Tetragonal HfZrCdAg from first principles

This crystal was derived from HfZrAuAg (P4mm) by replacing Au by Cd.

r2SCAN: meta-GGA DFT, gave the structure
PBEsol: plane-wave DFT, relaxed for itself

Computing times, on virtual CPUs of a shared Intel Xeon server
Method | k-points | One run
r2SCAN | 10×10×6 | 1.8 min on 1 CPU
PBEsol | 10×10×6 | 71 s on 1 CPU
r2SCAN+SOC | 10×10×6 | 2.8 min on 1 CPU
HSE06 | 8×8×5 | 93 s on 4 CPUs
HISS | 8×8×5 | 74 s on 4 CPUs
One run is the wall time to compute the 4-atom cell from scratch, at fixed geometry with those k-points, plus any analysis of its bands, orbitals and charges, which differs between methods.

The cell's proportions changed by 36% as it relaxed. The plasma energy is the unscreened one, from the bands' slopes on the Fermi surface, which was sampled on a fine grid of its own, and not on the k-mesh. It is not the plasmon's energy, which is shifted by transitions between bands. Among metals that have been measured, Drude fits to optical data mostly come within 10% of such values for simple and noble metals. They are up to about 40% lower for transition metals and their compounds, and lower still for strongly correlated ones. The mean over directions is a root mean square. Spin-orbit coupling can matter with Hf: in tests on metals with 5d elements, it lowered the plasma energy by 5% typically and 17% at most. The resistivity is only the part that phonons cause in a perfect, ordered crystal, by the Boltzmann equation with harmonic phonons and no thermal expansion. In tests, half of 74 compounds measured 1.1 to 2 times r2SCAN's value, or 1.2 to 2.1 times PBEsol's, in part from their defects. A quarter measured more, carbides often several times as much, and a few about a third less than was computed. Spin-orbit coupling is left out, and can matter with Hf: in tests with Ta, W, Re, Ir and Pt, leaving it out put the resistivity 4 to 36% low. The mean over directions is the inverse of the mean conductivity, and is near a polycrystal's value.

The crystal is tetragonal (P4mm). Its primitive cell in JSON:
{"lattice_angstrom": [[3.2107, 0.0, 0.0], [0.0, 3.2107, 0.0], [0.0, 0.0, 8.0645]], "species": ["Zr", "Ag", "Hf", "Cd"], "fractional": [[0.5, 0.5, 0.2854], [0.0, 0.0, 0.5342], [0.0, 0.0, 0.0246], [0.5, 0.5, 0.754]]}

Formation energy (eV/atom): r2SCAN gives −0.117, PBEsol gives −0.127
Volume per atom (Å³): r2SCAN gives 20.78, PBEsol gives 20.14
Resistivity from phonons at 300 K (mean over directions), in μΩ cm: r2SCAN gives 18.2, PBEsol gives 19.7
Drude plasma energy (mean over directions), in eV: r2SCAN gives 3.98, PBEsol gives 4.06

It has no band gap in r2SCAN. It has none in HSE06 or HISS either.

At 0 K, r2SCAN finds no imaginary vibration in a supercell of 128 atoms.